Relaxed structures: BiSbS3

In a sheet of BiSbS3, one Bi atom in 4 was replaced by Sn or Pb. All runs used one cell of 20 atoms, in which the atoms and the in-plane lattice relaxed.

A sheet of BiSbS3, relaxed in PBE (Quantum ESPRESSO):
20
Lattice="7.9575 0 0 -3.9788 7.0509 0 0 0 19.6146" pbc="T T F"
S -0.995 2.771 6.517
S 2.984 2.771 6.517
S -2.984 6.594 6.523
S 0.995 6.594 6.523
Sb 2.984 0.623 7.851
Sb 6.963 0.623 7.851
Bi 0.995 4.059 8.039
Bi 4.973 4.059 8.039
S 0.995 1.877 9.801
S 4.973 1.877 9.801
S -0.995 5.174 9.814
S 2.984 5.174 9.814
Bi -0.995 2.992 11.576
Bi 2.984 2.992 11.576
Sb -2.984 6.427 11.764
Sb 0.995 6.427 11.764
S 2.984 0.457 13.092
S 6.963 0.457 13.092
S 0.995 4.28 13.098
S 4.973 4.28 13.098

A sheet of BiSbS3, relaxed in PBEsol (SIESTA):
20
Lattice="7.904 0 0 -3.952 6.885 0 0 0 19.6146" pbc="T T F"
S -0.988 2.754 6.507
S 2.964 2.754 6.507
S -2.964 6.418 6.524
S 0.988 6.418 6.524
Sb 2.964 0.597 7.946
Sb 6.916 0.597 7.946
Bi 0.988 4.002 8.013
Bi 4.94 4.002 8.013
S 0.988 1.748 9.795
S 4.94 1.748 9.795
S -0.988 5.137 9.82
S 2.964 5.137 9.82
Bi -0.988 2.883 11.602
Bi 2.964 2.883 11.602
Sb -2.964 6.288 11.668
Sb 0.988 6.288 11.668
S 2.964 0.467 13.09
S 6.916 0.467 13.09
S 0.988 4.131 13.108
S 4.94 4.131 13.108

Sn substituting for Bi in a sheet of BiSbS3, 1 in 4, spin-polarized, relaxed in r2SCAN (VASP):
20
Lattice="7.8553 0 0 -3.9277 7.0631 0 0 0 19.6146" pbc="T T F"
S -2.946 6.624 6.53
S -0.911 2.769 6.608
S 2.875 2.769 6.608
S 0.982 6.554 6.592
Sb 2.933 0.605 7.863
Sb 6.887 0.605 7.863
Bi 4.91 4.043 8.048
Sn 0.982 4.026 8.098
S 4.91 1.928 9.796
S 0.982 1.959 9.772
S -0.942 5.118 9.771
S 2.906 5.118 9.771
Bi -0.976 3.026 11.538
Bi 2.94 3.026 11.538
Sb -2.946 6.454 11.749
Sb 0.982 6.45 11.757
S 4.91 4.336 13.05
S 2.941 0.444 13.063
S 6.878 0.444 13.063
S 0.982 4.335 13.067

Sn substituting for Bi in a sheet of BiSbS3, 1 in 4, spin-polarized, relaxed in PBE (Quantum ESPRESSO):
20
Lattice="7.9418 0 0 -3.9709 6.99 0 0 0 19.6146" pbc="T T F"
S -2.978 6.542 6.514
S -0.928 2.801 6.568
S 2.913 2.801 6.568
S 0.993 6.473 6.571
Sb 2.965 0.619 7.872
Sb 6.962 0.619 7.872
Bi 4.964 4.042 8.031
Sn 0.993 4.039 8.06
S 4.964 1.842 9.796
S 0.993 1.875 9.767
S -0.967 5.134 9.787
S 2.952 5.134 9.787
Bi -0.989 2.95 11.569
Bi 2.974 2.95 11.569
Sb -2.978 6.366 11.726
Sb 0.993 6.362 11.746
S 2.979 0.45 13.076
S 6.949 0.45 13.076
S 0.993 4.224 13.106
S 4.964 4.227 13.083

Sn substituting for Bi in a sheet of BiSbS3, 1 in 4, spin-polarized, relaxed in PBEsol (SIESTA):
20
Lattice="7.889 0 0 -3.9445 6.8419 0 0 0 19.6146" pbc="T T F"
S -2.958 6.383 6.514
S -0.91 2.794 6.562
S 2.882 2.794 6.562
S 0.986 6.297 6.575
Sb 2.947 0.594 7.954
Sb 6.914 0.594 7.954
Sn 0.986 3.991 8.037
Bi 4.931 3.986 8.009
S 4.931 1.729 9.797
S 0.986 1.764 9.763
S -0.963 5.096 9.792
S 2.935 5.096 9.792
Bi -0.984 2.856 11.599
Bi 2.956 2.856 11.599
Sb -2.958 6.246 11.62
Sb 0.986 6.24 11.659
S 2.963 0.455 13.072
S 6.898 0.455 13.072
S 0.986 4.094 13.121
S 4.931 4.099 13.09

Pb substituting for Bi in a sheet of BiSbS3, 1 in 4, spin-polarized, relaxed in r2SCAN (VASP):
20
Lattice="7.8734 0 0 -3.9367 7.0539 0 0 0 19.6146" pbc="T T F"
S -1.03 2.721 6.534
S 2.998 2.721 6.534
S -2.953 6.642 6.493
S 0.984 6.639 6.498
Sb 2.952 0.607 7.82
Sb 6.889 0.607 7.82
Bi 4.921 3.994 8.043
Pb 0.984 4.073 7.987
S 4.921 1.923 9.787
S 0.984 1.814 9.914
S -1.086 5.201 9.951
S 3.054 5.201 9.951
Bi -0.985 3 11.598
Bi 2.953 3 11.598
Sb -2.953 6.419 11.628
Sb 0.984 6.439 11.764
S 2.932 0.423 13.044
S 6.91 0.423 13.044
S 0.984 4.321 13.083
S 4.921 4.369 13.054

Pb substituting for Bi in a sheet of BiSbS3, 1 in 4, spin-polarized, relaxed in PBE (Quantum ESPRESSO):
20
Lattice="7.9547 0 0 -3.9774 7.0376 0 0 0 19.6146" pbc="T T F"
S -1.039 2.741 6.51
S 3.028 2.741 6.51
S -2.983 6.599 6.507
S 0.994 6.613 6.501
Sb 2.99 0.615 7.843
Sb 6.954 0.615 7.843
Bi 4.972 4.02 8.023
Pb 0.994 4.07 7.969
S 4.972 1.873 9.796
S 0.994 1.771 9.901
S -1.091 5.225 9.929
S 3.08 5.225 9.929
Bi -0.999 2.974 11.616
Bi 2.987 2.974 11.616
Sb -2.983 6.414 11.605
Sb 0.994 6.419 11.76
S 2.968 0.444 13.056
S 6.975 0.444 13.056
S 0.994 4.275 13.112
S 4.972 4.325 13.067

Pb substituting for Bi in a sheet of BiSbS3, 1 in 4, spin-polarized, relaxed in PBEsol (SIESTA):
20
Lattice="7.8868 0 0 -3.9434 6.9194 0 0 0 19.6146" pbc="T T F"
S -1.024 2.71 6.51
S 2.995 2.71 6.51
S -2.958 6.452 6.523
S 0.986 6.477 6.52
Sb 2.971 0.586 7.938
Sb 6.887 0.586 7.938
Pb 0.986 4.012 7.991
Bi 4.929 3.984 7.993
S 4.929 1.77 9.797
S 0.986 1.707 9.858
S -1.046 5.184 9.897
S 3.018 5.184 9.897
Bi -0.988 2.912 11.62
Bi 2.96 2.912 11.62
Sb -2.958 6.344 11.566
Sb 0.986 6.331 11.664
S 2.94 0.464 13.059
S 6.919 0.464 13.059
S 0.986 4.183 13.112
S 4.929 4.221 13.072
